Crystal record: NaCoTaO4 (P4322)

The starting structure is that of LiCoNbO4 (P4322), with Li replaced by Na, and Nb replaced by Ta.

VASP relaxed the atoms and the lattice in PBE+U, with PBE PAW potentials (O, Na_pv, Co, Ta_pv), a 520 eV cutoff, Gaussian smearing of 0.05 eV, U = 3.32 eV on Co d and 4×4×3 k-points along the computed cell's own vectors. r2SCAN was run once at that geometry, with no U, from the same starting spins. The spins are collinear and spin–orbit coupling is left out, so no moment has an orbital part. An atom's moment is the part within a sphere round it, so the atoms' moments needn't add up to the cell's. In a test, such moments on V to Ni lay typically 0.2 to 0.4 μB from measured ordered moments. In a test, a search of spin orders like the one below ended with antiparallel spins for three in four known antiferromagnets, and with parallel ones for seven in eight ferromagnets.

Computing times, on virtual CPUs of a shared Intel Xeon server
Method | k-points | Work | Runs | Total CPU time
PBE+U (VASP) | 4×4×3 | 1 cell of 28 atoms, relaxed | 5 | 2.7 h
r2SCAN (VASP) | 4×4×3 | 1 cell of 28 atoms, fixed geometry | 1 | 41 min
A total includes any relaxation, mostly from another method's geometry, and further runs for band edges, spin states, other properties or references, whose cells and meshes can differ.

The PBE+U formation energy is against the pure elements, each relaxed by the same method but with no U on Co. It includes the fitted corrections of Wang et al. (2021) that the Materials Project uses: −0.687 eV for each O and −1.638 eV for each Co. In a test on known compounds, such values lay typically 0.05 eV per atom from measured enthalpies, and over 0.18 in one case of ten. It doesn't show whether the crystal is stable against other compounds.

The crystal is tetragonal (P4322). Its 28-atom cell in fractional coordinates:
a, b, c = 6.364, 6.364, 8.603 Å; α, β, γ = 90°, 90°, 90°
O 0.2853 0.9802 0.0237
O 0.7147 0.9802 0.9763
O 0.0198 0.7147 0.7263
O 0.9802 0.7147 0.2737
O 0.0198 0.2853 0.7737
O 0.9802 0.2853 0.2263
O 0.2853 0.0198 0.4763
O 0.7147 0.0198 0.5237
O 0.4798 0.723 0.7687
O 0.5202 0.723 0.2313
O 0.277 0.5202 0.9813
O 0.723 0.5202 0.0187
O 0.277 0.4798 0.5187
O 0.723 0.4798 0.4813
O 0.5202 0.277 0.2687
O 0.4798 0.277 0.7313
Na 0.2279 0 0.75
Na 0.7721 0 0.25
Na 0 0.7721 0
Na 0 0.2279 0.5
Co 0.2625 0.2625 0.125
Co 0.7375 0.2625 0.875
Co 0.2625 0.7375 0.375
Co 0.7375 0.7375 0.625
Ta 0.5 0.7755 0
Ta 0.2245 0.5 0.75
Ta 0.7755 0.5 0.25
Ta 0.5 0.2245 0.5

Spin moments in μB, in the same order of atoms:
PBE+U: 0.03 −0.03 0.03 −0.03 −0.03 0.03 −0.03 0.03 0.03 −0.03 0.03 −0.03 −0.03 0.03 0.03 −0.03 0.00 0.00 0.00 0.00 2.72 −2.72 −2.72 2.72 0.00 0.00 0.00 0.00
r2SCAN: 0.04 −0.04 0.04 −0.04 −0.04 0.04 −0.04 0.04 0.04 −0.04 0.04 −0.04 −0.04 0.04 0.04 −0.04 0.00 0.00 0.00 0.00 2.67 −2.67 −2.67 2.67 0.00 0.00 0.00 0.00

Property | Method and value
Net spin moment of the 28-atom cell | PBE+U gives 0.00 μB, r2SCAN gives 0.00 μB
Formation energy | PBE+U gives −2.504 eV/atom
Volume | PBE+U gives 12.44 Å³ per atom

In PBE+U the state given has antiparallel spins that cancel, and a gap at the computed k-points. Its spins started with sizes of 4 μB on Co. The crystal was first relaxed from a start with parallel spins, and two other patterns of signs were then tried at that geometry. The lower lay 3 meV per atom of Co below the first state, so it was relaxed in its turn and is the one given. The first had parallel spins, with a net moment of 12.00 μB for this cell. So small a difference leaves the true order open. The relaxation kept the symmetry of the atoms and their starting spins. Any distortions of under 0.02 Å were then averaged out.